Relaxed structures: Zr2Zn3Ga

In Zr2Zn3Ga, every Zr atom was replaced by Ti or Hf. Each began in the structure of Zr2Zn3Ga, and the atoms and the lattice relaxed within its symmetry.

Zr2Zn3Ga (Pmm2), relaxed in PBEsol (our DFT code):
{"group": "Pmm2", "cell": {"a": 3.204, "b": 4.248, "c": 7.341}, "sites": [["Ga", "1d", 0.5, 0.5, 0.164], ["Zn", "1c", 0.5, 0, 0.3352], ["Zn", "1c", 0.5, 0, 0.6668], ["Zn", "1d", 0.5, 0.5, 0.8285], ["Zr", "1a", 0, 0, 0.9988], ["Zr", "1b", 0, 0.5, 0.4982]]}

Zr2Zn3Ga (Pmm2), relaxed in BLYP (SIESTA):
{"group": "Pmm2", "cell": {"a": 3.327, "b": 4.333, "c": 7.483}, "sites": [["Ga", "1d", 0.5, 0.5, 0.1637], ["Zn", "1c", 0.5, 0, 0.3373], ["Zn", "1c", 0.5, 0, 0.6674], ["Zn", "1d", 0.5, 0.5, 0.8262], ["Zr", "1a", 0, 0, 0.9979], ["Zr", "1b", 0, 0.5, 0.4989]]}

Ti2Zn3Ga (Pmm2), relaxed in PBEsol (our DFT code):
{"group": "Pmm2", "cell": {"a": 2.9, "b": 4.196, "c": 7.251}, "sites": [["Ga", "1d", 0.5, 0.5, 0.1636], ["Ti", "1a", 0, 0, 0.0013], ["Ti", "1b", 0, 0.5, 0.4957], ["Zn", "1c", 0.5, 0, 0.3359], ["Zn", "1c", 0.5, 0, 0.667], ["Zn", "1d", 0.5, 0.5, 0.828]]}

Ti2Zn3Ga (Pmm2), relaxed in BLYP (SIESTA):
{"group": "Pmm2", "cell": {"a": 2.979, "b": 4.293, "c": 7.408}, "sites": [["Ga", "1d", 0.5, 0.5, 0.1631], ["Ti", "1a", 0, 0, 0], ["Ti", "1b", 0, 0.5, 0.4969], ["Zn", "1c", 0.5, 0, 0.338], ["Zn", "1c", 0.5, 0, 0.6679], ["Zn", "1d", 0.5, 0.5, 0.8257]]}

Hf2Zn3Ga (Pmm2), relaxed in BLYP (SIESTA):
{"group": "Pmm2", "cell": {"a": 3.215, "b": 4.33, "c": 7.475}, "sites": [["Ga", "1d", 0.5, 0.5, 0.1637], ["Hf", "1a", 0, 0, 0.9976], ["Hf", "1b", 0, 0.5, 0.4998], ["Zn", "1c", 0.5, 0, 0.337], ["Zn", "1c", 0.5, 0, 0.6671], ["Zn", "1d", 0.5, 0.5, 0.8264]]}

Ti2Zn3Ga (Pmm2), held on the lattice of Zr2Zn3Ga, relaxed in r2SCAN (our DFT code):
{"group": "Pmm2", "cell": {"a": 3.242, "b": 4.272, "c": 7.381}, "sites": [["Ga", "1d", 0.5, 0.5, 0.1632], ["Ti", "1a", 0, 0, 0.0021], ["Ti", "1b", 0, 0.5, 0.495], ["Zn", "1c", 0.5, 0, 0.3365], ["Zn", "1c", 0.5, 0, 0.6677], ["Zn", "1d", 0.5, 0.5, 0.8269]]}

Ti2Zn3Ga (Pmm2), held on the lattice of Zr2Zn3Ga, relaxed in PBEsol (our DFT code):
{"group": "Pmm2", "cell": {"a": 3.204, "b": 4.248, "c": 7.341}, "sites": [["Ga", "1d", 0.5, 0.5, 0.1634], ["Ti", "1a", 0, 0, 0.0016], ["Ti", "1b", 0, 0.5, 0.4955], ["Zn", "1c", 0.5, 0, 0.3363], ["Zn", "1c", 0.5, 0, 0.6675], ["Zn", "1d", 0.5, 0.5, 0.8272]]}

Ti2Zn3Ga (Pmm2), held on the lattice of Zr2Zn3Ga, relaxed in BLYP (SIESTA):
{"group": "Pmm2", "cell": {"a": 3.327, "b": 4.332, "c": 7.482}, "sites": [["Ga", "1d", 0.5, 0.5, 0.163], ["Ti", "1a", 0, 0, 0.9976], ["Ti", "1b", 0, 0.5, 0.4993], ["Zn", "1c", 0.5, 0, 0.3388], ["Zn", "1c", 0.5, 0, 0.6682], ["Zn", "1d", 0.5, 0.5, 0.8246]]}
